Computed properties of CoNiPdInSb (Pmm2)

CoNiPdInSb was built from CoNi2InSb (P-6m2; itself made from Ni3InSb by substitution) by making a 1 + 1 superlattice of Ni and Pd (11-20) planes (on the ordered crystal's own axes).

How was it computed?
PBEsol: plane-wave DFT (VASP), gave the structure
PET-OMat-S: machine-learned potential, relaxed for itself
r2SCAN: meta-GGA DFT (VASP), at the PBEsol geometry

Computing times, on virtual CPUs of a shared Intel Xeon server
Method | k-points | One run
PBEsol (VASP) | 8×6×4 | not given
r2SCAN (VASP) | 8×6×4 | not given
PET-OMat-S | n/a | under 1 s on 1 CPU
PBEsol+DMFT (w2dynamics) | 8×6×6 | 16 min on 16 CPUs
One run is the wall time to compute the 10-atom cell from scratch, at fixed geometry with those k-points, plus any analysis of its bands, orbitals and charges, which differs between methods. DMFT's k-points and times are for primitive cells, which can have fewer atoms, and one run covers its bands and all the iterations of its loop.

The density of states is a broadened average over interpolated bands, and can be 20% or more from the value at the Fermi level itself. The spins were started parallel, and another order may lie lower.

Where are the atoms?
data_CoNiPdInSb
_symmetry_space_group_name_H-M 'Pmm2'
_symmetry_Int_Tables_number 25
_cell_length_a 4.178
_cell_length_b 5.303
_cell_length_c 7.262
_cell_angle_alpha 90
_cell_angle_beta 90
_cell_angle_gamma 90
loop_
_atom_site_label
_atom_site_fract_x
_atom_site_fract_y
_atom_site_fract_z
Co1 0 0.5 0.0033
Co2 0.5 0.5 0.4962
Pd1 0 0.2495 0.6684
Ni1 0.5 0.2636 0.1655
In1 0 0 0.0189
In2 0.5 0 0.4794
Sb1 0 0.5 0.3287
Sb2 0.5 0.5 0.839

What is known of its stability?
At 0 K, PET-OMat-S finds no imaginary vibration in a supercell of 40 atoms.

What does the calculation predict?
Property | PBEsol | PET-OMat-S | r2SCAN
Formation energy (eV/atom) | −0.183 | −0.158 | n/a
Spin moment per atom (μB) | 0.07 | n/a | 0.17
Volume per atom (Å³) | 16.09 | 16.81 | n/a
Bulk modulus (GPa) | n/a | 124 | n/a
Density of states within 0.4 eV of E_F (states/eV per atom) | 0.77 | n/a | 0.69

It has no band gap in PBEsol, and the states at the Fermi level are mainly Co d and Ni d. The hybrid HSE06 in the program VASP has no result, as it failed a test of convergence. Dynamical mean-field theory (PBEsol+DMFT in w2dynamics; U = 7.3 eV and J = 0.88 eV on Co d; U = 8.5 eV and J = 0.93 eV on Ni d; U = 5.1 eV and J = 0.7 eV on Pd d; a static U of 2 eV on Sb p) describes the paramagnet at 600 K. Such results depend on U and J, and some true Mott insulators stay metals. The paramagnet is a Fermi liquid. It has a mass enhancement of 1.4 and no large unscreened d moment.